Cs2CdPbF6 (Fm-3m)

Cs2CdPbF6 was derived from CsPbF3 (Pm-3m) by making a 1 + 1 superlattice of Pb and Cd (111) planes.

Method
VASP relaxed the cell in PBEsol, with PBE PAW potentials (F, Cd, Cs_sv, Pb_d), a 520 eV cutoff, Gaussian smearing of 0.02 eV. That geometry also served for G0W0@PBEsol (VASP). A copy was also relaxed with the machine-learned potential PET-MAD-S 1.6.

Computing times, on virtual CPUs of a shared server
Method | k-points | One run
PBEsol (VASP) | 4×4×4 | not given
SCAN (GPAW) | 4×4×4 | 3.5 min on 2 CPUs
PBE0@PBE (GPAW) | 3×3×3 | 94 s on 4 CPUs
G0W0@PBEsol (VASP) | 2×2×2 | not given
PET-MAD-S 1.6 | n/a | under 1 s on 1 CPU
One run is the wall time to compute the 10-atom cell from scratch, at fixed geometry with those k-points, plus any analysis of its bands, orbitals and charges, which differs between methods.

The G0W0@PBEsol gap is rough, as its k-mesh is coarse. Spin-orbit coupling is left out of the properties listed below, though the crystal holds Pb.

Structure
The crystal is cubic (Fm-3m). Its primitive cell in extended XYZ format, in Å:
10
Lattice="6.5561 0 0 -3.278 5.6777 0 3.278 -1.8926 5.353" pbc="T T T"
F 3.278 3.856 1.288
F 3.278 -0.071 4.065
F 1.578 0.911 1.288
F 4.979 2.874 4.065
F 4.979 0.911 1.288
F 1.578 2.874 4.065
Cs 0 3.785 1.338
Cs 6.556 0 4.015
Cd 0 0 0
Pb 3.278 1.893 2.677

Cd has 6 F at 2.23 Å; Pb has 6 F at 2.40 Å.

Stability
At 0 K, PET-MAD-S 1.6 finds no imaginary vibration in a supercell of 80 atoms.

Properties
Property | Method and value
Band gap (eV) | PBEsol gives 3.56, G0W0@PBEsol gives 6.04
Formation energy (eV/atom) | PBEsol gives −2.486, PET-MAD-S 1.6 gives −2.742
Volume per atom (Å³) | PBEsol gives 19.93, PET-MAD-S 1.6 gives 20.01
Bulk modulus (GPa) | PET-MAD-S 1.6 gives 52
Harmonic-mean electron mass (m_e) | PBEsol gives 0.657
Harmonic-mean hole mass (m_e) | PBEsol gives 0.84

In PBEsol the gap is indirect; the valence edge is mainly F p and Pb s.